CoPt2Cu (P2/m)

CoPt2Cu was built from CoNi2Cu (P2/m; itself made from Ni by substitution) by replacing Ni by Pt.

How was it computed?
Structure relaxed by PBEsol in the program VASP. Relaxed separately: the machine-learned potential MACE-MPA-0.

Computing times, on virtual CPUs of a shared server
Method | k-points | One run
PBEsol (VASP) | 10×16×10 | 3.6 min on 6 CPUs
MACE-MPA-0 | n/a | under 1 s on 1 CPU
One run is the wall time to compute the 4-atom cell from scratch, at fixed geometry with those k-points, plus any analysis of its bands, orbitals and charges, which differs between methods.

The density of states is a broadened average over interpolated bands, and can be 20% or more from the value at the Fermi level itself. The Fermi velocity is from interpolated bands, which at times puts it 10 to 20% too low. Bulk CoPt2Cu was computed with parallel spins. At its relaxed geometry under PBEsol, one antiparallel start ends about 140 meV per magnetic atom higher, and no other order was tried.

Where are the atoms?
data_CoPt2Cu
_symmetry_space_group_name_H-M 'P2/m'
_symmetry_Int_Tables_number 10
_cell_length_a 4.528
_cell_length_b 2.676
_cell_length_c 4.687
_cell_angle_alpha 90
_cell_angle_beta 110.81
_cell_angle_gamma 90
loop_
_atom_site_label
_atom_site_fract_x
_atom_site_fract_y
_atom_site_fract_z
Co1 0 0 0
Pt1 0.5 0.5 0
Pt2 0.5 0 0.5
Cu1 0 0.5 0.5

What is known of its stability?
At 0 K, MACE-MPA-0 finds it unstable, with imaginary vibration in a supercell of 64 atoms (down to 51i cm⁻¹).

What does the calculation predict?
Formation energy (eV/atom): PBEsol gives −0.016, MACE-MPA-0 gives −0.042
Spin moment per atom (μB): PBEsol gives 0.56
Volume per atom (Å³): PBEsol gives 13.27, MACE-MPA-0 gives 13.89
Bulk modulus (GPa): MACE-MPA-0 gives 212
Density of states at E_F (states/eV per atom): PBEsol gives 1.20
Mean Fermi velocity (10⁵ m/s): PBEsol gives 2.9

It has no band gap in PBEsol, and the states at the Fermi level are mainly Co d and Pt d.